Relaxed structures: Pt5TlAs

One point defect at a time was put into Pt5TlAs: As vacancy; Tl vacancy. The perfect cell has 28 atoms. Its lattice was held, and the atoms relaxed.

Pt5TlAs (P4/mmm), relaxed in r2SCAN (VASP):
{"group": "P4/mmm", "cell": {"a": 4.04, "c": 7.202}, "sites": [["As", "1b", 0, 0, 0.5], ["Pt", "1a", 0, 0, 0], ["Pt", "4i", 0, 0.5, 0.2913], ["Tl", "1c", 0.5, 0.5, 0]]}

Pt5TlAs (P4/mmm), relaxed in PBEsol (VASP):
{"group": "P4/mmm", "cell": {"a": 4.018, "c": 7.141}, "sites": [["As", "1b", 0, 0, 0.5], ["Pt", "1a", 0, 0, 0], ["Pt", "4i", 0, 0.5, 0.2904], ["Tl", "1c", 0.5, 0.5, 0]]}

A neutral As vacancy in Pt5TlAs (P4/mmm), 28-atom cell, relaxed in r2SCAN (VASP):
{"group": "I4/mmm", "cell": {"a": 8.079, "c": 14.403}, "sites": [["As", "2b", 0, 0, 0.5], ["As", "4c", 0, 0.5, 0], ["Pt", "4d", 0, 0.5, 0.25], ["Pt", "4e", 0, 0, 0.2441], ["Pt", "16n", 0, 0.2416, 0.0984], ["Pt", "16n", 0, 0.2502, 0.3946], ["Tl", "8f", 0.25, 0.25, 0.25]]}

A neutral As vacancy in Pt5TlAs (P4/mmm), 28-atom cell, relaxed in PBEsol (VASP):
{"group": "I4/mmm", "cell": {"a": 8.037, "c": 14.283}, "sites": [["As", "2b", 0, 0, 0.5], ["As", "4c", 0, 0.5, 0], ["Pt", "4d", 0, 0.5, 0.25], ["Pt", "4e", 0, 0, 0.2448], ["Pt", "16n", 0, 0.2412, 0.0988], ["Pt", "16n", 0, 0.2504, 0.3942], ["Tl", "8f", 0.25, 0.25, 0.25]]}

A neutral Tl vacancy in Pt5TlAs (P4/mmm), 28-atom cell, relaxed in r2SCAN (VASP):
{"group": "I4/mmm", "cell": {"a": 8.079, "c": 14.403}, "sites": [["As", "8f", 0.25, 0.25, 0.25], ["Pt", "8h", 0.2394, 0.2394, 0], ["Pt", "16n", 0, 0.2424, 0.1427], ["Pt", "16n", 0, 0.2515, 0.3561], ["Tl", "2b", 0, 0, 0.5], ["Tl", "4c", 0, 0.5, 0]]}

A neutral Tl vacancy in Pt5TlAs (P4/mmm), 28-atom cell, relaxed in PBEsol (VASP):
{"group": "I4/mmm", "cell": {"a": 8.037, "c": 14.283}, "sites": [["As", "8f", 0.25, 0.25, 0.25], ["Pt", "8h", 0.2399, 0.2399, 0.5], ["Pt", "16n", 0, 0.2423, 0.3577], ["Pt", "16n", 0, 0.2515, 0.1434], ["Tl", "2a", 0, 0, 0], ["Tl", "4c", 0, 0.5, 0]]}
